Relaxed structures: Cs2NaFeClF5

In Cs2NaFeClF5, every Fe atom was replaced by V, Mn, In or Sb. Each began in the structure of Cs2NaFeClF5, and the atoms and the lattice relaxed within its symmetry.

Cs2NaFeClF5 (I4mm), spin-polarized, relaxed in HSE06 (VASP):
{"group": "I4mm", "cell": {"a": 6.483, "c": 9.304}, "sites": [["Cl", "2a", 0, 0, 0.7455], ["Cs", "4b", 0, 0.5, 0.2524], ["F", "2a", 0, 0, 0.2723], ["F", "8c", 0.2123, 0.2123, 0.4913], ["Fe", "2a", 0, 0, 0.4833], ["Na", "2a", 0, 0, 0.0287]]}

Cs2NaFeClF5 (I4mm), spin-polarized, relaxed in PBEsol (GPAW):
{"group": "I4mm", "cell": {"a": 6.369, "c": 9.239}, "sites": [["Cl", "2a", 0, 0, 0.7433], ["Cs", "4b", 0, 0.5, 0.2542], ["F", "2a", 0, 0, 0.271], ["F", "8c", 0.2182, 0.2182, 0.4913], ["Fe", "2a", 0, 0, 0.4846], ["Na", "2a", 0, 0, 0.0275]]}

Cs2NaFeClF5 (I4mm), spin-polarized, relaxed in r2SCAN (VASP):
{"group": "I4mm", "cell": {"a": 6.412, "c": 9.196}, "sites": [["Cl", "2a", 0, 0, 0.7465], ["Cs", "4b", 0, 0.5, 0.2502], ["F", "2a", 0, 0, 0.2718], ["F", "8c", 0.2154, 0.2154, 0.4919], ["Fe", "2a", 0, 0, 0.4847], ["Na", "2a", 0, 0, 0.029]]}

Cs2NaVClF5 (I4mm), spin-polarized, relaxed in PBEsol (GPAW):
{"group": "I4mm", "cell": {"a": 6.367, "c": 9.256}, "sites": [["Cl", "2a", 0, 0, 0.7458], ["Cs", "4b", 0, 0.5, 0.2536], ["F", "2a", 0, 0, 0.2701], ["F", "8c", 0.2154, 0.2154, 0.4902], ["Na", "2a", 0, 0, 0.0289], ["V", "2a", 0, 0, 0.4874]]}

Cs2NaVClF5 (I4mm), spin-polarized, relaxed in r2SCAN (VASP):
{"group": "I4mm", "cell": {"a": 6.416, "c": 9.245}, "sites": [["Cl", "2a", 0, 0, 0.7492], ["Cs", "4b", 0, 0.5, 0.2501], ["F", "2a", 0, 0, 0.2696], ["F", "8c", 0.214, 0.214, 0.4908], ["Na", "2a", 0, 0, 0.0305], ["V", "2a", 0, 0, 0.4872]]}

Cs2NaMnClF5 (I4mm), spin-polarized, relaxed in PBEsol (GPAW):
{"group": "I4mm", "cell": {"a": 6.368, "c": 9.491}, "sites": [["Cl", "2a", 0, 0, 0.7567], ["Cs", "4b", 0, 0.5, 0.2532], ["F", "2a", 0, 0, 0.2601], ["F", "8c", 0.2086, 0.2086, 0.4907], ["Mn", "2a", 0, 0, 0.4848], ["Na", "2a", 0, 0, 0.0293]]}

Cs2NaMnClF5 (I4mm), spin-polarized, relaxed in r2SCAN (VASP):
{"group": "I4mm", "cell": {"a": 6.413, "c": 9.44}, "sites": [["Cl", "2a", 0, 0, 0.7594], ["Cs", "4b", 0, 0.5, 0.2486], ["F", "2a", 0, 0, 0.2615], ["F", "8c", 0.2072, 0.2072, 0.4914], ["Mn", "2a", 0, 0, 0.4848], ["Na", "2a", 0, 0, 0.0314]]}

Cs2NaInClF5 (I4mm), relaxed in PBEsol (GPAW):
{"group": "I4mm", "cell": {"a": 6.444, "c": 9.499}, "sites": [["Cl", "2a", 0, 0, 0.7471], ["Cs", "4b", 0, 0.5, 0.2565], ["F", "2a", 0, 0, 0.2652], ["F", "8c", 0.2305, 0.2305, 0.4904], ["In", "2a", 0, 0, 0.4861], ["Na", "2a", 0, 0, 0.027]]}

Cs2NaInClF5 (I4mm), relaxed in r2SCAN (VASP):
{"group": "I4mm", "cell": {"a": 6.476, "c": 9.464}, "sites": [["Cl", "2a", 0, 0, 0.7495], ["Cs", "4b", 0, 0.5, 0.2509], ["F", "2a", 0, 0, 0.2649], ["F", "8c", 0.2302, 0.2302, 0.4923], ["In", "2a", 0, 0, 0.4869], ["Na", "2a", 0, 0, 0.0277]]}

Cs2NaSbClF5 (I4mm), relaxed in PBEsol (GPAW):
{"group": "I4mm", "cell": {"a": 6.507, "c": 9.825}, "sites": [["Cl", "2a", 0, 0, 0.7543], ["Cs", "4b", 0, 0.5, 0.2368], ["F", "2a", 0, 0, 0.2558], ["F", "8c", 0.2371, 0.2371, 0.5023], ["Na", "2a", 0, 0, 0.0243], ["Sb", "2a", 0, 0, 0.4828]]}

Cs2NaSbClF5 (I4mm), relaxed in r2SCAN (VASP):
{"group": "I4mm", "cell": {"a": 6.528, "c": 9.79}, "sites": [["Cl", "2a", 0, 0, 0.7546], ["Cs", "4b", 0, 0.5, 0.2404], ["F", "2a", 0, 0, 0.2539], ["F", "8c", 0.2371, 0.2371, 0.5009], ["Na", "2a", 0, 0, 0.0247], ["Sb", "2a", 0, 0, 0.4823]]}

Cs2NaSbClF5 (I4mm), held on the lattice of Cs2NaFeClF5, relaxed in HSE06 (VASP):
{"group": "I4mm", "cell": {"a": 6.484, "c": 9.305}, "sites": [["Cl", "2a", 0, 0, 0.758], ["Cs", "4b", 0, 0.5, 0.242], ["F", "2a", 0, 0, 0.2499], ["F", "8c", 0.2386, 0.2386, 0.5003], ["Na", "2a", 0, 0, 0.0245], ["Sb", "2a", 0, 0, 0.4826]]}

Cs2NaSbClF5 (I4mm), held on the lattice of Cs2NaFeClF5, relaxed in PBEsol (GPAW):
{"group": "I4mm", "cell": {"a": 6.369, "c": 9.239}, "sites": [["Cl", "2a", 0, 0, 0.7583], ["Cs", "4b", 0, 0.5, 0.242], ["F", "2a", 0, 0, 0.2493], ["F", "8c", 0.2422, 0.2422, 0.5006], ["Na", "2a", 0, 0, 0.0239], ["Sb", "2a", 0, 0, 0.4821]]}

Cs2NaSbClF5 (I4mm), held on the lattice of Cs2NaFeClF5, relaxed in r2SCAN (VASP):
{"group": "I4mm", "cell": {"a": 6.413, "c": 9.198}, "sites": [["Cl", "2a", 0, 0, 0.759], ["Cs", "4b", 0, 0.5, 0.2426], ["F", "2a", 0, 0, 0.2482], ["F", "8c", 0.2417, 0.2417, 0.5004], ["Na", "2a", 0, 0, 0.0243], ["Sb", "2a", 0, 0, 0.4818]]}
